Relaxed structures: Ba8AuN2

In Ba8AuN2, one N atom in 6 was replaced by C, O or P. All runs used one cell of 33 atoms, in which the atoms and the lattice relaxed.

Ba8AuN2 (P-1), relaxed in PBEsol:
{"group": "P-1", "cell": {"a": 7.293, "b": 9.225, "c": 9.228, "alpha": 63.07, "beta": 87.38, "gamma": 87.42}, "sites": [["Au", "1a", 0, 0, 0], ["Ba", "2i", 0.2475, 0.893, 0.3129], ["Ba", "2i", 0.2478, 0.3128, 0.8932], ["Ba", "2i", 0.2516, 0.3236, 0.3222], ["Ba", "2i", 0.3041, 0.8379, 0.8368], ["N", "2i", 0.3534, 0.1749, 0.1751]]}

Ba8AuN2 (P-1), relaxed in r2SCAN:
{"group": "P-1", "cell": {"a": 7.471, "b": 9.479, "c": 9.486, "alpha": 64.27, "beta": 87.64, "gamma": 87.66}, "sites": [["Au", "1a", 0, 0, 0], ["Ba", "2i", 0.2435, 0.9017, 0.3091], ["Ba", "2i", 0.2435, 0.309, 0.9021], ["Ba", "2i", 0.2533, 0.3224, 0.3216], ["Ba", "2i", 0.3112, 0.8391, 0.8384], ["N", "2i", 0.3522, 0.1751, 0.1754]]}

Ba8AuN2 (P-1), relaxed in HSE06:
{"group": "P-1", "cell": {"a": 7.586, "b": 9.487, "c": 9.503, "alpha": 63.69, "beta": 87.07, "gamma": 87.15}, "sites": [["Au", "1a", 0, 0, 0], ["Ba", "2i", 0.245, 0.9031, 0.3089], ["Ba", "2i", 0.2452, 0.3091, 0.904], ["Ba", "2i", 0.2525, 0.3223, 0.3219], ["Ba", "2i", 0.3176, 0.8391, 0.838], ["N", "2i", 0.3524, 0.1762, 0.1765]]}

Ba8AuN2 (P-1), relaxed in HSE03:
{"group": "P-1", "cell": {"a": 7.573, "b": 9.485, "c": 9.498, "alpha": 63.48, "beta": 87.06, "gamma": 87.13}, "sites": [["Au", "1a", 0, 0, 0], ["Ba", "2i", 0.2455, 0.902, 0.3094], ["Ba", "2i", 0.2458, 0.3094, 0.9027], ["Ba", "2i", 0.2526, 0.3218, 0.3214], ["Ba", "2i", 0.3164, 0.839, 0.8381], ["N", "2i", 0.3527, 0.1758, 0.1762]]}

C substituting for N in Ba8AuN2 (P-1), 1 in 6, relaxed in PBEsol:
33
Lattice="-7.5194 4.7791 -7.3274 8.2827 4.8068 -7.238 0.3568 -9.5917 -7.2879" pbc="T T T"
C 3.587 0.009 -17.122
Ba -1.674 -0.028 -16.78
Ba 2.427 -2.11 -16.336
Ba 2.412 2.118 -16.336
Au 0.761 -0.01 -14.56
Ba -0.954 -2.052 -12.776
Ba -4.403 -0.003 -12.779
Ba -0.959 2.01 -12.776
Ba -0.912 7.541 -12.758
Ba 3.52 -4.802 -12.713
Ba 6.963 -2.765 -12.693
Ba 3.505 4.8 -12.721
Ba -4.719 -4.802 -12.44
Ba 3.207 0.007 -12.367
N -2.124 -0.025 -12.012
N 5.801 -4.803 -11.947
N 3.236 0.011 -9.863
N -4.663 4.787 -9.909
Ba -2.076 -0.016 -9.517
Ba 5.826 4.806 -9.451
Ba -2.379 4.769 -9.151
Ba 2.058 -7.55 -9.096
Ba -2.344 -4.797 -9.07
Ba 2.075 -2.025 -9.1
Ba 5.514 0.013 -9.089
Ba 2.062 2.038 -9.099
Ba -5.823 2.752 -9.141
Au 0.363 0.003 -7.294
Ba -1.32 -2.022 -5.466
Ba -1.337 2.033 -5.481
Ba 2.81 0.013 -5.076
N -2.502 0.004 -4.706
Au -0.016 0.004 -0.026

C substituting for N in Ba8AuN2 (P-1), 1 in 6, relaxed in HSE06:
33
Lattice="-7.5906 5.0565 -7.5795 8.427 5.0788 -7.5592 0.3993 -10.1381 -7.572" pbc="T T T"
C 3.79 -0.007 -17.805
Ba -1.626 -0.029 -17.536
Ba 2.609 -2.114 -16.961
Ba 2.611 2.1 -16.963
Au 0.817 -0.016 -15.116
Ba 7.021 -3.037 -13.254
Ba -1.012 -2.052 -13.277
Ba -1.009 2.021 -13.291
Ba -0.973 8.087 -13.299
Ba 3.545 -5.076 -13.203
Ba -4.489 0.004 -13.229
Ba 3.54 5.069 -13.232
Ba -4.73 -5.084 -12.806
Ba 3.312 0.006 -12.759
N 5.856 -5.078 -12.451
N -2.184 -0.016 -12.472
N 3.415 0.01 -10.256
N -4.593 5.07 -10.251
Ba -2.063 -0.003 -9.974
Ba 5.941 5.084 -9.964
Ba 5.723 0.014 -9.5
Ba -2.28 5.057 -9.514
Ba 2.226 -8.093 -9.42
Ba -2.266 -5.079 -9.42
Ba 2.248 -2.024 -9.43
Ba 2.234 2.039 -9.438
Ba -5.77 3.033 -9.442
Au 0.413 0.009 -7.578
Ba -1.391 -2.018 -5.702
Ba -1.41 2.043 -5.718
Ba 2.882 0.02 -5.169
N -2.586 0.012 -4.903
Au -0.028 0.006 -0.037

C substituting for N in Ba8AuN2 (P-1), 1 in 6, relaxed in HSE03:
33
Lattice="-7.5998 5.0344 -7.565 8.4404 5.0526 -7.5507 0.405 -10.0885 -7.5594" pbc="T T T"
C 3.796 -0.006 -17.781
Ba -1.622 -0.025 -17.499
Ba 2.611 -2.114 -16.938
Ba 2.612 2.101 -16.94
Au 0.824 -0.014 -15.093
Ba -1.001 -2.051 -13.253
Ba -0.998 2.023 -13.266
Ba -0.965 8.039 -13.273
Ba 3.568 -5.051 -13.184
Ba 7.045 -3.013 -13.232
Ba -4.478 0.006 -13.207
Ba 3.56 5.045 -13.211
Ba -4.731 -5.057 -12.793
Ba 3.318 0.005 -12.748
N 5.877 -5.053 -12.432
N -2.173 -0.014 -12.45
N 3.414 0.009 -10.243
N -4.606 5.046 -10.235
Ba -2.06 -0.002 -9.95
Ba 5.955 5.058 -9.942
Ba 5.72 0.012 -9.485
Ba -2.293 5.034 -9.498
Ba 2.227 -8.044 -9.41
Ba -2.273 -5.052 -9.405
Ba 2.245 -2.026 -9.42
Ba 2.232 2.039 -9.427
Ba -5.783 3.009 -9.429
Au 0.415 0.009 -7.567
Ba -1.385 -2.017 -5.69
Ba -1.402 2.044 -5.705
Ba 2.885 0.018 -5.171
N -2.58 0.013 -4.891
Au -0.027 0.005 -0.035

O substituting for N in Ba8AuN2 (P-1), 1 in 6, relaxed in PBEsol:
33
Lattice="-7.5409 4.7514 -7.3155 8.3304 4.7583 -7.2645 0.3888 -9.5051 -7.2873" pbc="T T T"
O 3.669 0.015 -17.119
Ba -1.648 0.003 -16.804
Ba 2.475 -2.03 -16.372
Ba 2.466 2.047 -16.363
Au -7.132 -4.753 -14.595
Au 0.808 -0.003 -14.598
Ba 3.559 -4.756 -12.76
Ba -0.924 -2.027 -12.772
Ba -4.369 -0.027 -12.761
Ba -0.909 2.019 -12.767
Ba -0.895 7.489 -12.757
Ba 7.019 -2.725 -12.744
Ba 3.558 4.805 -12.722
Ba -4.728 -4.74 -12.413
Ba 3.237 0.004 -12.361
N 5.829 -4.75 -11.983
N -2.088 0.006 -11.996
N 3.277 0.011 -9.866
N -4.66 4.744 -9.906
Ba -2.07 -0.041 -9.501
Ba 5.884 4.787 -9.482
Ba -2.356 -4.756 -9.159
Ba 2.103 -7.482 -9.104
Ba 2.098 -2.015 -9.093
Ba 5.55 0.014 -9.084
Ba 2.088 2.032 -9.102
Ba -5.841 2.72 -9.135
Ba -2.39 4.738 -9.111
Au 0.386 0.007 -7.288
Ba -1.322 -2.035 -5.489
Ba -1.33 2.031 -5.476
Ba 2.839 -0.001 -5.081
N -2.483 -0.012 -4.714

O substituting for N in Ba8AuN2 (P-1), 1 in 6, relaxed in r2SCAN:
33
Lattice="-7.5204 5.0961 -7.4968 8.2885 5.0975 -7.4285 0.3834 -10.1754 -7.4509" pbc="T T T"
O 3.743 0.021 -17.485
Ba -1.669 0.023 -17.264
Ba 2.55 -2.052 -16.702
Ba 2.547 2.081 -16.681
Au -7.11 -5.07 -14.937
Au 0.796 0 -14.941
Ba 6.888 -3.021 -13.072
Ba -1.031 -2.048 -13.122
Ba -1.021 2.048 -13.124
Ba -1.016 8.162 -13.108
Ba 3.379 -5.076 -13.018
Ba -4.518 -0.034 -13.028
Ba 3.383 5.15 -12.974
Ba -4.713 -5.065 -12.626
Ba 3.224 0.008 -12.58
N 5.69 -5.068 -12.275
N -2.19 0.011 -12.307
N 3.346 0.014 -10.069
N -4.555 5.087 -10.13
Ba -2.085 -0.044 -9.798
Ba 5.842 5.139 -9.763
Ba -2.188 -5.095 -9.414
Ba -2.241 5.085 -9.371
Ba 2.189 -8.124 -9.274
Ba 2.178 -2.04 -9.252
Ba 5.662 0.021 -9.316
Ba 2.167 2.062 -9.263
Ba -5.728 3.041 -9.303
Au 0.372 0.009 -7.461
Ba -1.431 -2.059 -5.669
Ba -1.436 2.06 -5.66
Ba 2.834 -0.006 -5.137
N -2.573 -0.009 -4.844

O substituting for N in Ba8AuN2 (P-1), 1 in 6, relaxed in HSE06:
33
Lattice="-7.5401 5.0356 -7.5572 8.4199 5.0447 -7.5965 0.4322 -10.0512 -7.5583" pbc="T T T"
O 3.882 0.029 -17.776
Ba -1.55 0.026 -17.553
Ba 2.681 -2.031 -16.971
Ba 2.675 2.073 -16.949
Au 0.905 0.002 -15.163
Au -7.076 -5.011 -15.104
Ba 7.043 -2.972 -13.303
Ba -0.954 -2.031 -13.293
Ba -0.953 2.024 -13.3
Ba -0.92 8.056 -13.287
Ba 3.549 -5.009 -13.232
Ba -4.445 -0.026 -13.193
Ba 3.534 5.095 -13.2
Ba -4.686 -5 -12.741
Ba 3.324 0.017 -12.739
N 5.855 -5.005 -12.492
N -2.126 0.004 -12.472
N 3.433 0.022 -10.237
N -4.54 5.034 -10.247
Ba -2.029 -0.035 -9.976
Ba 5.977 5.076 -9.996
Ba -2.19 -5.032 -9.514
Ba 5.743 0.028 -9.495
Ba -2.233 5.031 -9.491
Ba 2.263 -8.014 -9.429
Ba 2.263 -2.012 -9.413
Ba 2.25 2.052 -9.427
Ba -5.713 3.003 -9.416
Au 0.425 0.021 -7.573
Ba -1.411 -2.027 -5.734
Ba -1.413 2.05 -5.716
Ba 2.883 0.005 -5.182
N -2.563 0.003 -4.897

O substituting for N in Ba8AuN2 (P-1), 1 in 6, relaxed in HSE03:
33
Lattice="-7.546 5.0133 -7.5484 8.4276 5.0224 -7.5891 0.4332 -10.0109 -7.5529" pbc="T T T"
O 3.879 0.025 -17.76
Ba -1.549 0.022 -17.528
Ba 2.678 -2.034 -16.959
Ba 2.673 2.07 -16.938
Au -7.081 -4.992 -15.091
Au 0.907 0 -15.148
Ba 7.056 -2.953 -13.288
Ba -0.947 -2.034 -13.276
Ba -0.945 2.023 -13.283
Ba -0.913 8.013 -13.269
Ba 3.562 -4.991 -13.221
Ba -4.437 -0.03 -13.181
Ba 3.547 5.073 -13.188
Ba -4.691 -4.982 -12.736
Ba 3.328 0.015 -12.734
N 5.866 -4.986 -12.479
N -2.119 0.003 -12.458
N 3.432 0.02 -10.23
N -4.549 5.011 -10.239
Ba -2.029 -0.038 -9.959
Ba 5.982 5.055 -9.979
Ba -2.202 -5.012 -9.506
Ba 5.74 0.026 -9.485
Ba -2.245 5.009 -9.479
Ba 2.259 -7.975 -9.425
Ba 2.259 -2.014 -9.407
Ba 2.247 2.05 -9.421
Ba -5.724 2.981 -9.41
Au 0.426 0.019 -7.565
Ba -1.406 -2.028 -5.724
Ba -1.408 2.049 -5.707
Ba 2.886 0.003 -5.185
N -2.559 0.002 -4.89
